Relaxed structures: Ta3VO10

Hydrostatic pressure was applied to Ta3VO10. The atoms and the lattice relaxed at each pressure.

Ta3VO10 (Pm), at 2 GPa, relaxed in PBEsol (VASP):
{"group": "Pm", "cell": {"a": 6.105, "b": 3.716, "c": 7.157, "beta": 92.76}, "sites": [["O", "1a", 0.1288, 0, 0.4882], ["O", "1a", 0.2691, 0, 0.8431], ["O", "1a", 0.3258, 0, 0.2038], ["O", "1a", 0.6428, 0, 0.7209], ["O", "1a", 0.7236, 0, 0.3267], ["O", "1a", 0.893, 0, 0.9991], ["O", "1b", 0.0122, 0.5, 0.2391], ["O", "1b", 0.4381, 0.5, 0.5221], ["O", "1b", 0.5798, 0.5, 0.0366], ["O", "1b", 0.946, 0.5, 0.6805], ["Ta", "1a", 0.4542, 0, 0.4699], ["Ta", "1a", 0.5373, 0, 0.9901], ["Ta", "1a", 0.977, 0, 0.7348], ["V", "1a", 0.9982, 0, 0.2452]]}

Ta3VO10 (Pm), at 4 GPa, relaxed in PBEsol (VASP):
{"group": "Pm", "cell": {"a": 6.081, "b": 3.705, "c": 7.13, "beta": 92.87}, "sites": [["O", "1a", 0.129, 0, 0.4879], ["O", "1a", 0.2696, 0, 0.8431], ["O", "1a", 0.3229, 0, 0.2029], ["O", "1a", 0.6424, 0, 0.7219], ["O", "1a", 0.7216, 0, 0.3249], ["O", "1a", 0.8942, 0, 0.9987], ["O", "1b", 0.0119, 0.5, 0.239], ["O", "1b", 0.4363, 0.5, 0.5236], ["O", "1b", 0.5812, 0.5, 0.0394], ["O", "1b", 0.9434, 0.5, 0.6778], ["Ta", "1a", 0.4563, 0, 0.4708], ["Ta", "1a", 0.5387, 0, 0.992], ["Ta", "1a", 0.9776, 0, 0.7336], ["V", "1a", 0.0008, 0, 0.2443]]}

Ta3VO10 (Pm), at 6 GPa, relaxed in PBEsol (VASP):
{"group": "Pm", "cell": {"a": 6.066, "b": 3.692, "c": 7.104, "beta": 92.96}, "sites": [["O", "1a", 0.1292, 0, 0.4877], ["O", "1a", 0.27, 0, 0.8429], ["O", "1a", 0.3216, 0, 0.2023], ["O", "1a", 0.6422, 0, 0.7225], ["O", "1a", 0.7205, 0, 0.3239], ["O", "1a", 0.8949, 0, 0.9983], ["O", "1b", 0.0119, 0.5, 0.2389], ["O", "1b", 0.4346, 0.5, 0.5255], ["O", "1b", 0.5825, 0.5, 0.0417], ["O", "1b", 0.9413, 0.5, 0.6752], ["Ta", "1a", 0.4571, 0, 0.4715], ["Ta", "1a", 0.5398, 0, 0.993], ["Ta", "1a", 0.9779, 0, 0.7327], ["V", "1a", 0.0022, 0, 0.2439]]}

Ta3VO10 (Pm), at 8 GPa, relaxed in PBEsol (VASP):
{"group": "Pm", "cell": {"a": 6.052, "b": 3.679, "c": 7.081, "beta": 93.03}, "sites": [["O", "1a", 0.1295, 0, 0.4874], ["O", "1a", 0.2701, 0, 0.8427], ["O", "1a", 0.3209, 0, 0.2019], ["O", "1a", 0.642, 0, 0.7231], ["O", "1a", 0.7201, 0, 0.3237], ["O", "1a", 0.8954, 0, 0.9979], ["O", "1b", 0.0122, 0.5, 0.2385], ["O", "1b", 0.4332, 0.5, 0.5276], ["O", "1b", 0.5838, 0.5, 0.0441], ["O", "1b", 0.939, 0.5, 0.6723], ["Ta", "1a", 0.4579, 0, 0.4718], ["Ta", "1a", 0.5406, 0, 0.9936], ["Ta", "1a", 0.9779, 0, 0.7318], ["V", "1a", 0.0035, 0, 0.2434]]}
